Relaxed structures from a DFT study of F on O's site in MgO (Fm-3m)

They can include metastable forms and reference structures, such as a clean host or a free molecule. Learned potentials proposed many of the starting structures, and made any amorphous part.

A periodic cell (FMg39O38, charge +1), relaxed in r2SCAN:
78
Lattice="-6.306 4.204 6.306 -6.306 -6.306 4.204 6.306 4.204 6.306" pbc="T T T"
O -2.1 -2.103 2.107
Mg -2.111 -0.007 2.102
O 0.023 0.025 2.102
Mg -4.202 -4.205 4.101
O -4.204 -2.127 4.226
Mg -2.1 -2.101 4.203
Mg -4.203 0.011 4.194
O -2.1 0.002 4.203
Mg 0 0.002 4.202
O -4.204 2.109 4.206
Mg -2.113 2.105 4.212
O 0.021 2.106 4.18
Mg 2.102 2.106 4.306
Mg -6.41 -4.202 6.304
F -4.201 -4.209 6.306
O -6.283 -2.122 6.303
O -2.123 -2.123 6.303
Mg -4.203 -1.994 6.302
Mg -6.311 0.014 6.303
O -4.202 0.021 6.303
Mg -2.092 0.012 6.302
O 0 0.005 6.298
O -6.305 2.112 6.308
Mg -4.202 2.102 6.298
O -2.098 2.11 6.307
Mg -0.005 2.107 6.315
O 2.105 2.107 6.322
O -8.405 -2.1 8.405
Mg -6.305 -2.1 8.406
O -4.2 -2.123 8.38
Mg -2.098 -2.099 8.406
Mg -8.4 -0.001 8.396
O -6.308 -0.004 8.404
Mg -4.204 0.006 8.412
O -2.102 -0.003 8.404
Mg -0.009 0 8.396
Mg -6.313 2.095 8.409
O -4.203 2.088 8.408
Mg -2.094 2.096 8.408
O 0 2.102 8.413
Mg 2.103 2.109 8.403
Mg -4.202 4.107 8.408
O -2.121 4.229 8.409
Mg 0.012 4.198 8.408
O 2.103 4.201 8.412
O -10.511 -2.077 10.533
Mg -8.407 -2.1 10.508
O -6.308 -2.1 10.509
Mg -4.205 -2.091 10.517
O -2.103 -2.1 10.508
Mg -0.002 -2.099 10.51
O -8.428 0.001 10.531
Mg -6.294 0.001 10.5
O -4.202 -0.003 10.502
Mg -2.11 0.002 10.501
O 0.024 0.001 10.531
O -6.306 2.104 10.508
Mg -4.203 2.095 10.517
O -2.101 2.105 10.507
Mg -0.001 2.105 10.509
O -4.202 4.232 10.486
Mg -2.098 4.207 10.508
O 0.002 4.206 10.509
O -2.122 6.311 10.486
Mg 0.01 6.31 10.518
Mg -8.302 0.002 12.61
O -6.285 0.003 12.611
Mg -4.203 0.003 12.61
O -2.12 0.002 12.611
Mg -6.294 2.113 12.61
O -4.203 2.11 12.605
Mg -2.112 2.113 12.608
Mg -4.202 4.201 12.614
O -2.099 4.209 12.604
Mg -2.092 6.311 12.62
O -6.304 2.105 14.713
Mg -4.202 2.094 14.703
O -4.205 4.204 14.696

A periodic cell (FMg39O38, charge -1), relaxed in r2SCAN:
78
Lattice="-6.306 4.204 6.306 -6.306 -6.306 4.204 6.306 4.204 6.306" pbc="T T T"
O -2.105 -2.098 2.09
Mg -2.093 -0.001 2.103
O 0.002 -0.02 2.1
Mg -4.207 -4.202 4.083
O -4.199 -2.11 4.179
Mg -2.1 -2.115 4.203
Mg -4.201 -0.017 4.2
O -2.111 -0.017 4.201
Mg -0.002 0.015 4.205
O -4.205 2.079 4.188
Mg -2.125 2.1 4.226
Mg 2.05 2.159 4.218
O -0.106 2.088 4.308
O -4.222 4.123 6.233
O -2.083 -2.104 6.299
O -6.414 -1.998 6.292
Mg -6.324 0.02 6.299
O -4.206 -0.006 6.302
Mg -2.104 -0.007 6.302
O 0.003 -0.007 6.312
O -6.31 2.095 6.304
Mg -4.206 2.078 6.292
O -2.128 2.088 6.331
Mg -0.023 2.106 6.327
O 2.095 2.115 6.301
Mg -6.296 4.202 6.306
O -0.001 4.211 6.319
O 4.217 4.207 6.315
Mg -6.322 -4.153 6.358
Mg -4.255 -2.088 6.354
O -8.422 -2.099 8.407
Mg -6.303 -2.108 8.404
Mg -2.113 -2.102 8.407
Mg -8.389 -0.002 8.387
O -6.298 0.015 8.396
Mg -4.2 0.018 8.423
O -2.091 0.003 8.406
Mg -0.007 -0.009 8.395
Mg -6.322 2.092 8.409
O -4.208 2.078 8.414
Mg -2.082 2.084 8.414
O 0.019 2.083 8.41
Mg 2.108 2.107 8.388
Mg -4.209 4.083 8.416
O -2.028 4.129 8.425
Mg 0.015 4.183 8.409
O 2.108 4.203 8.403
O -4.187 -1.995 8.513
O -8.335 0.014 10.435
Mg -8.419 -2.095 10.52
Mg -4.204 -2.079 10.53
Mg -6.289 0 10.488
O -4.198 0.026 10.54
Mg -2.095 -0.002 10.515
O 0.003 -0.008 10.492
O -6.297 2.11 10.511
Mg -4.203 2.096 10.526
O -2.109 2.092 10.508
Mg 0.001 2.098 10.526
O -4.201 4.189 10.51
Mg -2.101 4.206 10.5
O 0.014 4.209 10.501
O -2.083 6.306 10.505
Mg 0.012 6.303 10.517
F -10.056 -0.457 12.158
Mg -8.286 0.005 12.615
O -6.275 0.002 12.61
Mg -4.193 -0.004 12.614
O -2.101 -0.001 12.619
Mg -6.295 2.114 12.608
O -4.206 2.103 12.619
Mg -2.125 2.121 12.612
Mg -4.208 4.217 12.603
O -2.131 4.234 12.603
Mg -2.108 6.315 12.603
O -6.306 2.096 14.704
Mg -4.204 2.082 14.701
O -4.203 4.2 14.686

A periodic cell (FMg80O79, charge +1), relaxed in r2SCAN:
160
Lattice="-4.204 8.408 8.408 -8.408 8.408 -4.204 -4.204 -8.408 8.408" pbc="T T T"
O -4.202 4.202 -2.099
Mg -8.417 6.292 -2.103
O -6.306 6.287 -2.102
O -8.384 8.432 -2.102
O -4.207 2.102 0.001
Mg -2.116 2.102 -0.007
Mg -8.409 4.202 -0.004
O -6.309 4.202 0.002
Mg -4.208 4.202 0.001
O -8.405 6.31 -0.004
Mg -6.307 6.292 0.009
O -10.505 8.411 -0.005
Mg -8.409 8.406 0.002
Mg -6.308 0 2.103
O -4.208 -0.002 2.103
Mg -2.116 -0.008 2.102
O -10.511 2.102 2.085
Mg -8.401 2.102 2.088
O -6.313 2.102 2.107
Mg -4.212 2.102 2.101
O -2.12 2.102 2.103
Mg -10.51 4.212 2.088
O -8.413 4.201 2.105
Mg -6.308 4.204 2.103
O -4.208 4.206 2.103
O -10.508 6.303 2.104
Mg -8.408 6.306 2.102
O -6.308 6.309 2.1
Mg -10.508 8.408 2.101
O -8.403 8.411 2.099
Mg -6.307 8.399 2.116
O -10.503 10.51 2.097
Mg -8.415 10.51 2.115
Mg -10.509 12.612 2.101
Mg -10.51 2.102 4.099
Mg -6.306 -2.102 4.206
O -4.204 -2.102 4.204
Mg -2.102 -2.102 4.203
O -10.511 0.024 4.229
Mg -8.408 -0.002 4.202
O -6.312 0.003 4.209
Mg -4.204 -0.001 4.204
O -12.587 2.102 4.229
O -8.433 2.102 4.229
Mg -6.295 2.102 4.196
O -4.204 2.102 4.204
Mg -2.114 2.102 4.212
O -10.511 4.18 4.229
Mg -8.408 4.206 4.202
O -6.312 4.201 4.209
Mg -4.204 4.205 4.204
O -12.608 6.303 4.207
Mg -10.51 6.321 4.196
O -8.412 6.303 4.208
Mg -6.306 6.306 4.205
O -4.204 6.306 4.204
Mg -12.609 8.41 4.203
O -10.507 8.411 4.202
Mg -8.407 8.41 4.208
O -6.305 8.406 4.208
O -12.609 10.51 4.202
Mg -10.509 10.51 4.206
O -8.406 10.51 4.207
Mg -12.609 12.61 4.203
O -10.507 12.61 4.202
O -12.608 14.718 4.207
Mg -6.305 -4.204 6.308
O -4.199 -4.207 6.312
Mg -8.399 -2.116 6.307
O -6.308 -2.099 6.309
Mg -4.203 -2.102 6.306
Mg -10.51 -0.107 6.306
O -8.433 0.024 6.306
Mg -6.292 -0.008 6.307
O -4.2 -0.001 6.305
Mg -12.717 2.102 6.306
F -10.51 2.1 6.306
Mg -8.303 2.102 6.307
O -6.289 2.102 6.306
Mg -4.196 2.102 6.307
O -12.587 4.18 6.306
O -8.433 4.18 6.306
Mg -6.292 4.213 6.307
O -4.2 4.206 6.305
Mg -10.51 4.312 6.306
Mg -12.621 6.321 6.305
O -10.51 6.325 6.306
Mg -8.399 6.321 6.307
O -6.308 6.303 6.309
Mg -4.203 6.306 6.306
O -12.615 8.411 6.303
Mg -10.51 8.417 6.306
O -8.406 8.411 6.309
Mg -6.305 8.408 6.308
Mg -12.61 10.51 6.305
O -10.51 10.51 6.306
Mg -8.41 10.51 6.307
O -12.615 12.61 6.303
Mg -10.51 12.604 6.306
O -6.303 -4.207 8.413
Mg -4.206 -4.202 8.408
O -8.412 -2.098 8.404
Mg -6.306 -2.102 8.408
O -10.51 0.024 8.384
Mg -8.406 -0.002 8.409
O -6.309 0.003 8.403
O -12.587 2.102 8.383
O -8.433 2.102 8.383
Mg -6.293 2.102 8.415
O -14.709 4.201 8.403
Mg -12.613 4.206 8.41
O -10.51 4.18 8.383
Mg -8.406 4.206 8.409
O -6.309 4.201 8.403
O -12.608 6.303 8.404
Mg -10.511 6.321 8.417
O -8.412 6.303 8.404
Mg -6.306 6.306 8.408
Mg -12.613 8.41 8.405
O -10.513 8.411 8.411
Mg -8.412 8.41 8.409
O -6.303 8.411 8.413
Mg -4.206 8.406 8.408
O -12.613 10.51 8.405
Mg -10.511 10.51 8.406
Mg -10.51 2.102 8.513
Mg -6.32 -4.195 10.509
Mg -8.409 -2.102 10.511
O -6.304 -2.105 10.508
O -8.413 0.003 10.505
Mg -6.307 0 10.509
O -10.51 2.102 10.527
Mg -8.4 2.102 10.522
O -6.311 2.102 10.503
O -12.607 4.201 10.507
Mg -10.511 4.213 10.524
O -8.413 4.201 10.505
Mg -6.307 4.204 10.508
O -14.712 6.309 10.512
Mg -12.612 6.306 10.51
O -10.512 6.303 10.508
Mg -8.409 6.306 10.511
O -6.304 6.309 10.508
Mg -14.714 8.4 10.496
O -12.617 8.411 10.513
Mg -6.306 -2.102 12.611
Mg -8.408 -0.001 12.612
O -6.307 -0.001 12.608
Mg -10.511 2.102 12.62
O -8.408 2.102 12.612
Mg -6.305 2.102 12.604
Mg -12.611 4.202 12.616
O -10.509 4.206 12.616
Mg -8.408 4.205 12.612
O -6.307 4.206 12.608
Mg -14.714 6.292 12.604
O -12.616 6.31 12.616
O -8.403 0.003 14.72
O -10.505 2.102 14.721
Mg -8.416 2.102 14.702

A periodic cell (FMg39O38, charge +1), relaxed in HSE06:
78
Lattice="-6.306 4.204 6.306 -6.306 -6.306 4.204 6.306 4.204 6.306" pbc="T T T"
O -2.099 -2.101 2.106
Mg -2.111 -0.005 2.104
O 0.022 0.026 2.1
Mg -4.205 -4.201 4.095
O -4.202 -2.121 4.228
Mg -2.097 -2.098 4.205
Mg -4.204 0.016 4.195
O -2.104 0.006 4.204
Mg -0.003 0.001 4.2
O -4.201 2.114 4.209
Mg -2.107 2.109 4.21
O 0.027 2.104 4.179
Mg 2.106 2.103 4.307
Mg -6.415 -4.202 6.306
F -4.203 -4.207 6.304
O -6.281 -2.124 6.304
O -2.123 -2.122 6.305
Mg -4.202 -1.993 6.305
Mg -6.314 0.01 6.302
O -4.204 0.021 6.304
Mg -2.094 0.011 6.302
O -0.001 0.004 6.3
O -6.309 2.108 6.306
Mg -4.206 2.103 6.301
O -2.102 2.11 6.307
Mg -0.009 2.107 6.313
O 2.1 2.105 6.322
O 0.007 4.205 6.306
O 4.208 4.205 6.307
O -8.412 -2.097 8.405
Mg -6.311 -2.102 8.407
O -4.207 -2.125 8.384
Mg -2.102 -2.104 8.408
Mg -8.396 0.001 8.399
O -6.303 -0.003 8.404
Mg -4.199 0.004 8.413
O -2.096 -0.004 8.403
Mg -0.003 0 8.399
Mg -6.312 2.096 8.409
O -4.202 2.086 8.408
Mg -2.093 2.096 8.41
O 0 2.102 8.411
Mg 2.103 2.11 8.405
Mg -4.204 4.101 8.407
O -2.124 4.229 8.406
Mg 0.009 4.198 8.41
O 2.102 4.201 8.415
O -10.505 -2.075 10.531
Mg -8.4 -2.097 10.507
Mg -4.199 -2.093 10.52
Mg 0.002 -2.099 10.506
O -8.431 0.003 10.532
Mg -6.298 0 10.5
O -4.205 -0.006 10.504
Mg -2.111 -0.002 10.499
O 0.021 0.002 10.533
O -6.303 2.102 10.506
Mg -4.202 2.093 10.515
O -2.101 2.101 10.508
Mg 0 2.105 10.51
O -4.205 4.229 10.484
Mg -2.1 4.204 10.506
O 0.002 4.209 10.511
O -2.121 6.306 10.486
Mg 0.011 6.312 10.516
Mg -8.299 0.002 12.611
O -6.285 0.002 12.61
Mg -4.204 0.002 12.611
O -2.122 0.003 12.609
Mg -6.296 2.112 12.606
O -4.202 2.109 12.603
Mg -2.108 2.113 12.608
Mg -4.204 4.201 12.612
O -2.101 4.208 12.606
Mg -2.096 6.311 12.618
O -6.306 2.107 14.709
Mg -4.206 2.1 14.702
O -4.199 4.207 14.693

A periodic cell (FMg39O38, net moment 1 μB), relaxed in HSE06:
78
Lattice="-6.306 4.204 6.306 -6.306 -6.306 4.204 6.306 4.204 6.306" pbc="T T T"
O -2.096 -2.111 2.1
Mg -2.106 -0.015 2.099
O 0.02 0.009 2.096
Mg -4.199 -4.211 4.101
O -4.197 -2.125 4.216
Mg -2.094 -2.107 4.2
Mg -4.199 0.004 4.19
O -2.098 -0.005 4.198
Mg 0.004 -0.006 4.196
O -4.199 2.1 4.201
Mg -2.106 2.098 4.205
O 0.023 2.096 4.178
Mg 2.108 2.095 4.297
Mg -6.402 -4.212 6.298
F -4.195 -4.213 6.299
O -6.283 -2.128 6.299
O -2.113 -2.124 6.299
Mg -4.198 -2.007 6.298
Mg -6.308 0.002 6.297
O -4.198 0.015 6.297
Mg -2.088 0.004 6.298
O 0.005 -0.003 6.296
O -6.3 2.1 6.303
Mg -4.198 2.095 6.295
O -2.095 2.102 6.302
Mg 0 2.098 6.308
O 2.109 2.097 6.32
Mg -2.094 4.199 6.299
O 0.007 4.197 6.3
Mg 2.108 4.205 6.309
O 4.209 4.197 6.302
O -8.402 -2.108 8.401
Mg -6.301 -2.11 8.401
O -4.198 -2.127 8.382
Mg -2.094 -2.109 8.402
Mg -8.395 -0.009 8.395
O -6.301 -0.012 8.4
Mg -4.199 -0.004 8.407
O -2.097 -0.01 8.399
Mg -0.002 -0.01 8.394
Mg -6.308 2.087 8.405
O -4.197 2.077 8.404
Mg -2.088 2.088 8.405
O 0.006 2.093 8.405
Mg 2.108 2.101 8.402
Mg -4.198 4.1 8.403
O -2.113 4.216 8.403
Mg 0.014 4.19 8.403
O 2.107 4.195 8.406
O -10.504 -2.089 10.522
O -8.419 -0.007 10.522
Mg -6.292 -0.009 10.496
O -4.199 -0.011 10.501
Mg -2.106 -0.008 10.495
O 0.02 -0.007 10.521
O -6.298 2.093 10.503
Mg -4.197 2.088 10.512
O -2.096 2.093 10.503
Mg 0.005 2.096 10.505
O -4.198 4.216 10.487
Mg -2.094 4.197 10.504
O 0.007 4.199 10.503
O -2.113 6.3 10.488
Mg 0.013 6.302 10.512
Mg -8.301 -0.007 12.606
O -6.279 -0.006 12.606
Mg -4.199 -0.006 12.606
O -2.118 -0.007 12.605
Mg -6.293 2.104 12.603
O -4.199 2.098 12.603
Mg -2.106 2.104 12.604
Mg -4.199 4.192 12.609
O -2.096 4.201 12.603
Mg -2.088 6.303 12.615
Mg 0.004 8.403 12.606
O -6.298 2.096 14.706
Mg -4.197 2.088 14.7
O -4.199 4.196 14.69

A periodic cell (FMg39O38, charge -1), relaxed in HSE06:
78
Lattice="-6.306 4.204 6.306 -6.306 -6.306 4.204 6.306 4.204 6.306" pbc="T T T"
O -2.104 -2.098 2.086
Mg -2.089 0 2.107
O 0 -0.026 2.099
Mg -4.209 -4.197 4.078
O -4.199 -2.106 4.178
Mg -2.104 -2.112 4.204
Mg -4.203 -0.02 4.201
O -2.115 -0.014 4.203
Mg -0.002 0.018 4.203
O -4.202 2.077 4.188
Mg -2.121 2.102 4.224
Mg 2.049 2.158 4.215
O -0.113 2.088 4.317
O -4.22 4.126 6.228
O -2.075 -2.103 6.299
O -6.421 -1.989 6.292
Mg -6.322 0.019 6.3
O -4.204 0.002 6.301
Mg -2.104 -0.011 6.303
O 0.004 -0.008 6.315
O -6.309 2.094 6.302
Mg -4.206 2.084 6.292
O -2.128 2.084 6.331
Mg -0.022 2.106 6.327
O 2.096 2.114 6.312
Mg -6.296 4.204 6.307
Mg -2.111 4.21 6.315
O 0 4.21 6.323
O 4.217 4.206 6.32
Mg -6.319 -4.15 6.361
Mg -4.257 -2.091 6.361
O -8.427 -2.097 8.407
Mg -6.304 -2.109 8.402
Mg -2.119 -2.103 8.408
Mg -8.388 -0.002 8.387
O -6.297 0.019 8.398
Mg -4.199 0.013 8.421
O -2.09 0.005 8.406
Mg -0.007 -0.01 8.397
Mg -6.32 2.094 8.408
O -4.207 2.071 8.413
Mg -2.081 2.085 8.415
O 0.021 2.082 8.409
Mg 2.109 2.108 8.396
Mg -4.21 4.078 8.413
O -2.026 4.127 8.423
Mg 0.016 4.183 8.412
O 2.11 4.204 8.404
O -4.19 -1.99 8.524
O -8.334 0.015 10.433
Mg -4.203 -2.081 10.53
Mg -6.29 -0.002 10.489
O -4.197 0.026 10.54
Mg -2.092 -0.003 10.515
O 0.001 -0.009 10.486
O -6.298 2.108 10.509
Mg -4.204 2.094 10.524
O -2.111 2.091 10.507
Mg 0.002 2.097 10.53
O -4.201 4.18 10.508
Mg -2.103 4.206 10.499
O 0.012 4.212 10.502
O -2.075 6.304 10.506
Mg 0.014 6.304 10.515
F -10.055 -0.462 12.153
Mg -8.287 0.005 12.615
O -6.276 0.001 12.61
Mg -4.198 -0.003 12.614
O -2.11 -0.001 12.617
Mg -6.293 2.113 12.606
O -4.204 2.104 12.617
Mg -2.122 2.121 12.611
Mg -4.207 4.219 12.594
O -2.13 4.235 12.604
Mg -2.108 6.316 12.598
O -6.309 2.095 14.702
Mg -4.207 2.082 14.7
O -4.202 4.2 14.678

A periodic cell (FMg39O38, charge +1), relaxed in DD-RSH-CAM:
78
Lattice="-6.306 4.204 6.306 -6.306 -6.306 4.204 6.306 4.204 6.306" pbc="T T T"
O -2.099 -2.101 2.106
Mg -2.112 -0.006 2.104
O 0.023 0.026 2.1
Mg -4.205 -4.201 4.09
O -4.201 -2.122 4.229
Mg -2.097 -2.098 4.205
Mg -4.204 0.017 4.195
O -2.104 0.006 4.204
Mg -0.003 0.002 4.2
O -4.201 2.115 4.21
Mg -2.108 2.109 4.21
O 0.027 2.104 4.179
Mg 2.106 2.104 4.312
Mg -6.42 -4.202 6.306
F -4.202 -4.208 6.304
O -6.28 -2.125 6.304
O -2.124 -2.123 6.304
Mg -4.202 -1.989 6.305
Mg -6.315 0.011 6.302
O -4.205 0.019 6.303
Mg -2.094 0.012 6.301
O -0.002 0.004 6.299
O -6.309 2.109 6.306
Mg -4.206 2.101 6.3
O -2.102 2.111 6.307
Mg -0.01 2.107 6.314
O 2.1 2.105 6.32
O 0.007 4.205 6.306
O 4.208 4.204 6.307
O -8.412 -2.097 8.405
Mg -6.311 -2.102 8.406
O -4.207 -2.125 8.383
Mg -2.102 -2.104 8.407
Mg -8.395 0.001 8.398
O -6.302 -0.004 8.404
Mg -4.199 0.007 8.413
O -2.095 -0.005 8.403
Mg -0.003 0 8.398
Mg -6.312 2.095 8.409
O -4.202 2.088 8.408
Mg -2.093 2.095 8.41
O 0 2.102 8.411
Mg 2.103 2.111 8.402
Mg -4.204 4.097 8.408
O -2.124 4.23 8.406
Mg 0.01 4.197 8.41
O 2.102 4.201 8.415
O -10.504 -2.074 10.532
Mg -8.4 -2.097 10.507
Mg -4.198 -2.093 10.522
Mg 0.003 -2.099 10.507
O -8.432 0.003 10.533
Mg -6.297 0 10.499
O -4.205 -0.006 10.504
Mg -2.113 -0.002 10.498
O 0.022 0.001 10.534
O -6.302 2.102 10.506
Mg -4.202 2.092 10.515
O -2.101 2.101 10.508
Mg 0 2.105 10.51
O -4.205 4.229 10.484
Mg -2.1 4.204 10.506
O 0.002 4.209 10.511
O -2.121 6.306 10.485
Mg 0.012 6.312 10.517
Mg -8.293 0.002 12.611
O -6.286 0.002 12.61
Mg -4.204 0.002 12.612
O -2.122 0.003 12.609
Mg -6.294 2.112 12.606
O -4.202 2.11 12.602
Mg -2.11 2.113 12.608
Mg -4.204 4.201 12.614
O -2.101 4.208 12.605
Mg -2.095 6.311 12.62
O -6.307 2.107 14.708
Mg -4.206 2.099 14.7
O -4.199 4.207 14.694

A periodic cell (FMg39O38, charge -1), relaxed in DD-RSH-CAM:
78
Lattice="-6.306 4.204 6.306 -6.306 -6.306 4.204 6.306 4.204 6.306" pbc="T T T"
O -2.106 -2.094 2.086
Mg -2.091 -0.002 2.103
O -0.001 -0.029 2.1
Mg -4.207 -4.201 4.08
O -4.2 -2.106 4.172
Mg -2.101 -2.111 4.202
Mg -4.202 -0.019 4.197
O -2.114 -0.017 4.201
Mg -0.004 0.015 4.207
O -4.202 2.075 4.184
Mg -2.123 2.101 4.229
Mg 2.045 2.162 4.221
O -0.121 2.087 4.324
O -4.229 4.11 6.218
O -2.075 -2.099 6.299
O -6.429 -1.982 6.291
Mg -6.327 0.02 6.299
O -4.205 -0.005 6.301
Mg -2.103 -0.007 6.303
O 0.005 -0.008 6.316
O -6.312 2.09 6.302
Mg -4.207 2.078 6.29
O -2.132 2.085 6.333
Mg -0.028 2.107 6.327
O 2.094 2.115 6.303
Mg -6.298 4.2 6.305
O -0.003 4.213 6.323
O 4.217 4.207 6.318
Mg -6.325 -4.148 6.364
Mg -4.26 -2.084 6.361
O -8.427 -2.097 8.409
Mg -6.309 -2.103 8.408
Mg -2.115 -2.099 8.409
Mg -8.386 0.002 8.389
O -6.296 0.022 8.396
Mg -4.2 0.019 8.425
O -2.09 0.006 8.408
Mg -0.007 -0.009 8.397
Mg -6.323 2.093 8.41
O -4.208 2.076 8.415
Mg -2.079 2.083 8.416
O 0.022 2.081 8.407
Mg 2.108 2.108 8.39
Mg -4.208 4.077 8.414
O -2.014 4.114 8.433
Mg 0.015 4.181 8.412
O 2.108 4.204 8.4
O -4.188 -1.979 8.53
O -8.322 0.024 10.422
Mg -8.422 -2.092 10.523
Mg -4.206 -2.075 10.53
Mg -6.291 0.003 10.487
O -4.199 0.031 10.544
Mg -2.093 -0.002 10.516
O 0 -0.009 10.485
O -6.297 2.112 10.512
Mg -4.204 2.096 10.529
O -2.111 2.09 10.51
Mg -0.001 2.099 10.526
O -4.201 4.18 10.513
Mg -2.101 4.205 10.502
O 0.014 4.211 10.502
O -2.074 6.307 10.508
Mg 0.014 6.304 10.516
F -10.001 -0.515 12.102
Mg -8.285 0.005 12.614
O -6.28 0.002 12.611
Mg -4.196 -0.003 12.614
O -2.102 -0.002 12.619
Mg -6.295 2.115 12.609
O -4.204 2.103 12.621
Mg -2.124 2.125 12.614
Mg -4.207 4.218 12.603
O -2.135 4.238 12.605
Mg -2.109 6.315 12.601
O -6.309 2.096 14.702
Mg -4.206 2.079 14.702
O -4.202 4.201 14.687

A periodic cell (FMg39O38, net moment 1 μB), relaxed in DD-RSH-CAM:
78
Lattice="-6.306 4.204 6.306 -6.306 -6.306 4.204 6.306 4.204 6.306" pbc="T T T"
O -2.096 -2.111 2.101
Mg -2.106 -0.016 2.097
O 0.022 0.012 2.097
Mg -4.197 -4.214 4.093
O -4.2 -2.128 4.213
Mg -2.097 -2.11 4.199
Mg -4.199 0.003 4.189
O -2.098 -0.005 4.198
Mg 0.005 -0.003 4.196
O -4.197 2.099 4.201
Mg -2.106 2.098 4.208
O 0.022 2.098 4.182
Mg 2.109 2.099 4.301
Mg -6.409 -4.208 6.301
F -4.196 -4.214 6.297
O -6.284 -2.123 6.299
O -2.109 -2.125 6.298
Mg -4.197 -2.004 6.299
Mg -6.309 0.005 6.298
O -4.199 0.008 6.298
Mg -2.087 0.003 6.297
O 0.006 -0.003 6.295
O -6.302 2.1 6.302
Mg -4.199 2.087 6.295
O -2.097 2.099 6.303
Mg -0.004 2.099 6.312
O 2.106 2.1 6.314
Mg -6.302 4.199 6.302
O -4.199 4.211 6.316
Mg -2.094 4.197 6.3
O 0.008 4.198 6.303
Mg 2.108 4.208 6.312
O 4.208 4.198 6.301
O -8.406 -2.109 8.4
Mg -6.302 -2.109 8.402
O -4.199 -2.122 8.385
Mg -2.097 -2.11 8.4
Mg -8.393 -0.009 8.39
O -6.299 -0.01 8.399
Mg -4.197 0.001 8.408
O -2.095 -0.012 8.4
Mg -0.002 -0.009 8.393
Mg -6.31 2.087 8.405
O -4.199 2.08 8.404
Mg -2.088 2.085 8.405
O 0.005 2.093 8.408
Mg 2.107 2.101 8.395
Mg -4.196 4.092 8.403
O -2.109 4.213 8.403
Mg 0.018 4.188 8.406
O 2.109 4.195 8.407
O -8.416 -0.009 10.519
Mg -6.288 -0.008 10.494
O -4.197 -0.009 10.501
Mg -2.106 -0.008 10.495
O 0.022 -0.008 10.522
O -6.3 2.096 10.504
Mg -4.2 2.086 10.512
O -2.099 2.095 10.504
Mg 0.003 2.094 10.507
O -4.198 4.216 10.488
Mg -2.095 4.199 10.502
O 0.007 4.199 10.506
O -2.11 6.301 10.487
Mg 0.018 6.302 10.513
Mg -8.295 -0.008 12.604
O -6.281 -0.006 12.605
Mg -4.199 -0.006 12.606
O -2.116 -0.006 12.607
Mg -6.288 2.105 12.604
O -4.197 2.1 12.601
Mg -2.106 2.106 12.604
Mg -4.198 4.194 12.612
O -2.095 4.2 12.6
Mg -2.089 6.303 12.617
O -6.301 2.096 14.707
Mg -4.201 2.086 14.697
O -4.198 4.194 14.692
